Relaxed structures: VCu3

In VCu3, every Cu atom was replaced by Ru or Rh. Each began in the structure of VCu3, and the atoms and the lattice relaxed within its symmetry.

VRh3 (P63/mmc), relaxed in r2SCAN (VASP):
{"group": "P6_3/mmc", "cell": {"a": 5.387, "c": 4.287}, "sites": [["Rh", "6h", 0.1675, 0.335, 0.75], ["V", "2c", "1/3", "2/3", 0.25]]}

VRh3 (P63/mmc), relaxed in PBEsol (VASP):
{"group": "P6_3/mmc", "cell": {"a": 5.35, "c": 4.265}, "sites": [["Rh", "6h", 0.1673, 0.3347, 0.75], ["V", "2c", "1/3", "2/3", 0.25]]}

VRh3 (P63/mmc), held on the lattice of VCu3, relaxed in r2SCAN (VASP):
{"group": "P6_3/mmc", "cell": {"a": 5.256, "c": 4.175}, "sites": [["Rh", "6h", 0.1676, 0.3353, 0.75], ["V", "2c", "1/3", "2/3", 0.25]]}

VRh3 (P63/mmc), held on the lattice of VCu3, relaxed in PBEsol (VASP):
{"group": "P6_3/mmc", "cell": {"a": 5.214, "c": 4.116}, "sites": [["Rh", "6h", 0.1677, 0.3354, 0.75], ["V", "2c", "1/3", "2/3", 0.25]]}
